Relaxed structures: KNaGdTaO5

Films of KNaGdTaO5 with (100) faces were cut to different thicknesses. Each has the bulk's composition, and bare surfaces. The in-plane lattice was held at the bulk's, and all atoms relaxed.

KNaGdTaO5 (P4/nmm), spin-polarized, relaxed in PBEsol:
{"group": "P4/nmm", "origin": 2, "cell": {"a": 5.639, "c": 8.221}, "sites": [["Gd", "2b", 0.25, 0.75, 0.5], ["K", "2a", 0.25, 0.75, 0], ["Na", "2c", 0.25, 0.25, 0.7587], ["O", "2c", 0.25, 0.25, 0.0369], ["O", "8j", 0.0173, 0.0173, 0.3342], ["Ta", "2c", 0.25, 0.25, 0.262]]}

KNaGdTaO5 (P4/nmm), spin-polarized, relaxed in r2SCAN:
{"group": "P4/nmm", "origin": 2, "cell": {"a": 5.666, "c": 8.213}, "sites": [["Gd", "2b", 0.25, 0.75, 0.5], ["K", "2a", 0.25, 0.75, 0], ["Na", "2c", 0.25, 0.25, 0.7587], ["O", "2c", 0.25, 0.25, 0.0359], ["O", "8j", 0.018, 0.018, 0.3323], ["Ta", "2c", 0.25, 0.25, 0.2606]]}

The (100) surface of KNaGdTaO5 (P4/nmm), 5.6 Å film, spin-polarized, relaxed in PBEsol:
18
Lattice="5.639 0 0 0 8.2208 0 0 0 18.4433" pbc="T T F"
O 1.439 5.678 6.944
O 4.2 5.678 6.944
Na 2.82 1.893 7.545
K 0 7.985 7.566
Ta 2.82 6.188 8.1
O 2.82 8.025 8.129
Gd 0 4.544 8.173
O 1.29 2.717 8.88
O 4.349 2.717 8.88
O 1.529 5.504 9.564
O 4.11 5.504 9.564
O 0 0.196 10.315
Ta 0 2.033 10.344
Gd 2.82 3.676 10.27
K 2.82 0.236 10.877
Na 0 6.328 10.898
O 1.381 2.543 11.499
O 4.258 2.543 11.499

The (100) surface of KNaGdTaO5 (P4/nmm), 5.6 Å film, spin-polarized, relaxed in r2SCAN:
18
Lattice="5.6659 0 0 0 8.2143 0 0 0 18.4433" pbc="T T F"
O 1.454 5.684 6.938
O 4.212 5.684 6.938
Na 2.833 1.895 7.547
K 0 8.011 7.545
Ta 2.833 6.192 8.094
O 2.833 8.025 8.128
Gd 0 4.542 8.16
O 1.294 2.704 8.881
O 4.372 2.704 8.881
O 1.539 5.51 9.562
O 4.127 5.51 9.562
O 0 0.189 10.315
Ta 0 2.022 10.35
Gd 2.833 3.672 10.283
K 2.833 0.203 10.898
Na 0 6.319 10.897
O 1.379 2.53 11.506
O 4.287 2.53 11.506

The (100) surface of KNaGdTaO5 (P4/nmm), 8.5 Å film, spin-polarized, relaxed in PBEsol:
27
Lattice="5.639 0 0 0 8.2208 0 0 0 21.2628" pbc="T T F"
K 0 7.225 5.824
O 1.44 5.302 6.602
O 4.199 5.302 6.602
O 2.82 7.907 7.283
Ta 2.82 6.093 7.636
Na 2.82 1.795 8.054
Gd 0 4.509 8.126
O 1.548 5.736 9.177
O 4.091 5.736 9.177
O 1.319 2.925 9.31
O 4.32 2.925 9.31
O 0 0.485 10.631
Ta 0 2.291 10.631
Gd 2.82 4.305 10.631
Na 0 6.561 10.631
K 2.82 7.858 10.631
O 1.319 2.925 11.953
O 4.32 2.925 11.953
O 1.548 5.736 12.086
O 4.091 5.736 12.086
Gd 0 4.509 13.137
Na 2.82 1.795 13.209
Ta 2.82 6.093 13.627
O 2.82 7.907 13.98
O 1.44 5.302 14.661
O 4.199 5.302 14.661
K 0 7.225 15.438

The (100) surface of KNaGdTaO5 (P4/nmm), 8.5 Å film, spin-polarized, relaxed in r2SCAN:
27
Lattice="5.6659 0 0 0 8.2143 0 0 0 21.2628" pbc="T T F"
K 0 7.268 5.827
O 1.456 5.305 6.587
O 4.21 5.305 6.587
O 2.833 7.905 7.278
Ta 2.833 6.09 7.624
Na 2.833 1.792 8.052
Gd 0 4.496 8.104
O 1.556 5.731 9.165
O 4.11 5.731 9.165
O 1.321 2.9 9.308
O 4.345 2.9 9.308
O 0 0.466 10.631
Ta 0 2.268 10.631
Gd 2.833 4.301 10.631
Na 0 6.539 10.631
K 2.833 7.877 10.631
O 1.321 2.9 11.955
O 4.345 2.9 11.955
O 1.556 5.731 12.097
O 4.11 5.731 12.097
Na 2.833 1.792 13.211
Gd 0 4.496 13.159
Ta 2.833 6.09 13.639
O 2.833 7.905 13.985
O 1.456 5.305 14.676
O 4.21 5.305 14.676
K 0 7.268 15.436

The (100) surface of KNaGdTaO5 (P4/nmm), 11.3 Å film, spin-polarized, relaxed in PBEsol:
36
Lattice="5.639 0 0 0 8.2208 0 0 0 24.0822" pbc="T T F"
K 0 7.125 5.891
O 1.445 5.203 6.645
O 4.194 5.203 6.645
O 2.82 7.792 7.361
Ta 2.82 5.975 7.7
Na 2.82 1.73 7.95
Gd 0 4.391 8.149
O 1.546 5.598 9.235
O 4.093 5.598 9.235
O 1.323 2.767 9.251
O 4.316 2.767 9.251
Ta 0 2.14 10.579
K 2.82 7.913 10.556
O 0 0.318 10.728
Gd 2.82 4.132 10.652
Na 0 6.336 10.742
O 1.302 2.763 11.879
O 4.338 2.763 11.879
O 1.518 5.457 12.204
O 4.121 5.457 12.204
Na 2.82 1.885 13.341
Gd 0 4.089 13.431
O 2.82 7.902 13.354
K 0 0.308 13.526
Ta 2.82 6.08 13.504
O 1.273 2.623 14.847
O 4.366 2.623 14.847
O 1.496 5.454 14.832
O 4.143 5.454 14.832
Gd 2.82 3.83 15.934
Na 0 6.491 16.132
Ta 0 2.246 16.382
O 0 0.429 16.721
O 1.375 3.018 17.437
O 4.265 3.018 17.437
K 2.82 1.095 18.191

The (100) surface of KNaGdTaO5 (P4/nmm), 11.3 Å film, spin-polarized, relaxed in r2SCAN:
36
Lattice="5.6659 0 0 0 8.2143 0 0 0 24.0822" pbc="T T F"
K 0 7.192 5.905
O 1.459 5.219 6.625
O 4.206 5.219 6.625
O 2.833 7.8 7.352
Ta 2.833 5.983 7.683
Na 2.833 1.736 7.942
Gd 0 4.39 8.121
O 1.325 2.753 9.239
O 4.341 2.753 9.239
O 1.555 5.603 9.219
O 4.111 5.603 9.219
K 2.833 7.927 10.549
Ta 0 2.128 10.568
Gd 2.833 4.134 10.647
O 0 0.31 10.71
Na 0 6.326 10.734
O 1.304 2.746 11.871
O 4.361 2.746 11.871
O 1.529 5.468 12.211
O 4.137 5.468 12.211
Na 2.833 1.888 13.348
Gd 0 4.08 13.436
O 2.833 7.904 13.372
K 0 0.287 13.533
Ta 2.833 6.087 13.514
O 1.508 5.462 14.843
O 4.158 5.462 14.843
O 1.278 2.611 14.863
O 4.388 2.611 14.863
Gd 2.833 3.824 15.961
Na 0 6.478 16.14
Ta 0 2.231 16.399
O 0 0.414 16.73
O 1.373 2.995 17.457
O 4.292 2.995 17.457
K 2.833 1.022 18.177
